Relaxed structures: SrCaAu2Ga2

In SrCaAu2Ga2, every Au atom was replaced by Cu, Pd or Ag. Each began in the structure of SrCaAu2Ga2, and the atoms and the lattice relaxed within its symmetry.

SrCaAu2Ga2 (P-3m1), relaxed in WC (GPAW):
{"group": "P-3m1", "cell": {"a": 4.572, "c": 7.515}, "sites": [["Au", "2d", "1/3", "2/3", 0.2838], ["Ca", "1b", 0, 0, 0.5], ["Ga", "2d", "1/3", "2/3", 0.7151], ["Sr", "1a", 0, 0, 0]]}

SrCaAu2Ga2 (P-3m1), relaxed in optPBE-vdW (VASP):
{"group": "P-3m1", "cell": {"a": 4.64, "c": 7.663}, "sites": [["Au", "2d", "1/3", "2/3", 0.2796], ["Ca", "1b", 0, 0, 0.5], ["Ga", "2d", "1/3", "2/3", 0.7201], ["Sr", "1a", 0, 0, 0]]}

SrCaAu2Ga2 (P-3m1), relaxed in r2SCAN+SOC (our DFT code):
{"group": "P-3m1", "cell": {"a": 4.555, "c": 7.679}, "sites": [["Au", "2d", "1/3", "2/3", 0.2823], ["Ca", "1b", 0, 0, 0.5], ["Ga", "2d", "1/3", "2/3", 0.7168], ["Sr", "1a", 0, 0, 0]]}

SrCaAu2Ga2 (P-3m1), relaxed in HSE12s+SOC (our DFT code):
{"group": "P-3m1", "cell": {"a": 4.575, "c": 7.778}, "sites": [["Au", "2d", "1/3", "2/3", 0.2801], ["Ca", "1b", 0, 0, 0.5], ["Ga", "2d", "1/3", "2/3", 0.7192], ["Sr", "1a", 0, 0, 0]]}

SrCaAu2Ga2 (P-3m1), relaxed in rev-vdW-DF2 (CP2K):
{"group": "P-3m1", "cell": {"a": 4.602, "c": 7.596}, "sites": [["Au", "2d", "1/3", "2/3", 0.2826], ["Ca", "1b", 0, 0, 0.5], ["Ga", "2d", "1/3", "2/3", 0.7179], ["Sr", "1a", 0, 0, 0]]}

SrCaCu2Ga2 (P-3m1), relaxed in WC (GPAW):
{"group": "P-3m1", "cell": {"a": 4.37, "c": 7.709}, "sites": [["Ca", "1b", 0, 0, 0.5], ["Cu", "2d", "1/3", "2/3", 0.2834], ["Ga", "2d", "1/3", "2/3", 0.7188], ["Sr", "1a", 0, 0, 0]]}

SrCaCu2Ga2 (P-3m1), relaxed in r2SCAN+SOC (our DFT code):
{"group": "P-3m1", "cell": {"a": 4.313, "c": 8.205}, "sites": [["Ca", "1b", 0, 0, 0.5], ["Cu", "2d", "1/3", "2/3", 0.2745], ["Ga", "2d", "1/3", "2/3", 0.7275], ["Sr", "1a", 0, 0, 0]]}

SrCaCu2Ga2 (P-3m1), relaxed in HSE06 (our DFT code):
{"group": "P-3m1", "cell": {"a": 4.398, "c": 8.12}, "sites": [["Ca", "1b", 0, 0, 0.5], ["Cu", "2d", "1/3", "2/3", 0.2776], ["Ga", "2d", "1/3", "2/3", 0.7244], ["Sr", "1a", 0, 0, 0]]}

SrCaPd2Ga2 (P-3m1), unstable to distortion according to a learned potential, relaxed in PBEsol (our DFT code):
{"group": "P-3m1", "cell": {"a": 4.401, "c": 7.79}, "sites": [["Ca", "1b", 0, 0, 0.5], ["Ga", "2d", "1/3", "2/3", 0.7191], ["Pd", "2d", "1/3", "2/3", 0.2835], ["Sr", "1a", 0, 0, 0]]}

SrCaPd2Ga2 (P-3m1), unstable to distortion according to a learned potential, relaxed in WC (GPAW):
{"group": "P-3m1", "cell": {"a": 4.401, "c": 7.866}, "sites": [["Ca", "1b", 0, 0, 0.5], ["Ga", "2d", "1/3", "2/3", 0.7207], ["Pd", "2d", "1/3", "2/3", 0.2815], ["Sr", "1a", 0, 0, 0]]}

SrCaPd2Ga2 (P-3m1), unstable to distortion according to a learned potential, relaxed in r2SCAN+SOC (our DFT code):
{"group": "P-3m1", "cell": {"a": 4.393, "c": 8.117}, "sites": [["Ca", "1b", 0, 0, 0.5], ["Ga", "2d", "1/3", "2/3", 0.7248], ["Pd", "2d", "1/3", "2/3", 0.2783], ["Sr", "1a", 0, 0, 0]]}

SrCaPd2Ga2 (P-3m1), unstable to distortion according to a learned potential, relaxed in HSE06 (our DFT code):
{"group": "P-3m1", "cell": {"a": 4.448, "c": 8.029}, "sites": [["Ca", "1b", 0, 0, 0.5], ["Ga", "2d", "1/3", "2/3", 0.72], ["Pd", "2d", "1/3", "2/3", 0.2842], ["Sr", "1a", 0, 0, 0]]}

SrCaAg2Ga2 (P-3m1), relaxed in PBEsol (our DFT code):
{"group": "P-3m1", "cell": {"a": 4.616, "c": 7.497}, "sites": [["Ag", "2d", "1/3", "2/3", 0.287], ["Ca", "1b", 0, 0, 0.5], ["Ga", "2d", "1/3", "2/3", 0.7139], ["Sr", "1a", 0, 0, 0]]}

SrCaAg2Ga2 (P-3m1), relaxed in WC (GPAW):
{"group": "P-3m1", "cell": {"a": 4.618, "c": 7.539}, "sites": [["Ag", "2d", "1/3", "2/3", 0.2864], ["Ca", "1b", 0, 0, 0.5], ["Ga", "2d", "1/3", "2/3", 0.7141], ["Sr", "1a", 0, 0, 0]]}

SrCaAg2Ga2 (P-3m1), relaxed in optPBE-vdW (VASP):
{"group": "P-3m1", "cell": {"a": 4.706, "c": 7.671}, "sites": [["Ag", "2d", "1/3", "2/3", 0.2815], ["Ca", "1b", 0, 0, 0.5], ["Ga", "2d", "1/3", "2/3", 0.7193], ["Sr", "1a", 0, 0, 0]]}

SrCaAg2Ga2 (P-3m1), relaxed in r2SCAN+SOC (our DFT code):
{"group": "P-3m1", "cell": {"a": 4.642, "c": 7.682}, "sites": [["Ag", "2d", "1/3", "2/3", 0.2868], ["Ca", "1b", 0, 0, 0.5], ["Ga", "2d", "1/3", "2/3", 0.7146], ["Sr", "1a", 0, 0, 0]]}

SrCaAg2Ga2 (P-3m1), relaxed in HSE06 (our DFT code):
{"group": "P-3m1", "cell": {"a": 4.705, "c": 7.657}, "sites": [["Ag", "2d", "1/3", "2/3", 0.2878], ["Ca", "1b", 0, 0, 0.5], ["Ga", "2d", "1/3", "2/3", 0.7135], ["Sr", "1a", 0, 0, 0]]}

SrCaAg2Ga2 (P-3m1), relaxed in HSE12s+SOC (our DFT code):
{"group": "P-3m1", "cell": {"a": 4.709, "c": 7.712}, "sites": [["Ag", "2d", "1/3", "2/3", 0.2867], ["Ca", "1b", 0, 0, 0.5], ["Ga", "2d", "1/3", "2/3", 0.7151], ["Sr", "1a", 0, 0, 0]]}

SrCaAg2Ga2 (P-3m1), relaxed in rev-vdW-DF2 (CP2K):
{"group": "P-3m1", "cell": {"a": 4.673, "c": 7.63}, "sites": [["Ag", "2d", "1/3", "2/3", 0.2844], ["Ca", "1b", 0, 0, 0.5], ["Ga", "2d", "1/3", "2/3", 0.7176], ["Sr", "1a", 0, 0, 0]]}

SrCaPd2Ga2 (P-3m1), held on the lattice of SrCaAu2Ga2, relaxed in r2SCAN (our DFT code):
{"group": "P-3m1", "cell": {"a": 4.574, "c": 7.669}, "sites": [["Ca", "1b", 0, 0, 0.5], ["Ga", "2d", "1/3", "2/3", 0.7069], ["Pd", "2d", "1/3", "2/3", 0.2968], ["Sr", "1a", 0, 0, 0]]}

SrCaPd2Ga2 (P-3m1), held on the lattice of SrCaAu2Ga2, relaxed in PBEsol (our DFT code):
{"group": "P-3m1", "cell": {"a": 4.555, "c": 7.498}, "sites": [["Ca", "1b", 0, 0, 0.5], ["Ga", "2d", "1/3", "2/3", 0.7029], ["Pd", "2d", "1/3", "2/3", 0.3007], ["Sr", "1a", 0, 0, 0]]}

SrCaPd2Ga2 (P-3m1), held on the lattice of SrCaAu2Ga2, relaxed in WC (GPAW):
{"group": "P-3m1", "cell": {"a": 4.572, "c": 7.515}, "sites": [["Ca", "1b", 0, 0, 0.5], ["Ga", "2d", "1/3", "2/3", 0.7026], ["Pd", "2d", "1/3", "2/3", 0.3005], ["Sr", "1a", 0, 0, 0]]}

SrCaPd2Ga2 (P-3m1), held on the lattice of SrCaAu2Ga2, relaxed in r2SCAN+SOC (our DFT code):
{"group": "P-3m1", "cell": {"a": 4.555, "c": 7.678}, "sites": [["Ca", "1b", 0, 0, 0.5], ["Ga", "2d", "1/3", "2/3", 0.7085], ["Pd", "2d", "1/3", "2/3", 0.2951], ["Sr", "1a", 0, 0, 0]]}

SrCaPd2Ga2 (P-3m1), held on the lattice of SrCaAu2Ga2, relaxed in HSE06 (our DFT code):
{"group": "P-3m1", "cell": {"a": 4.606, "c": 7.657}, "sites": [["Ca", "1b", 0, 0, 0.5], ["Ga", "2d", "1/3", "2/3", 0.7084], ["Pd", "2d", "1/3", "2/3", 0.2958], ["Sr", "1a", 0, 0, 0]]}
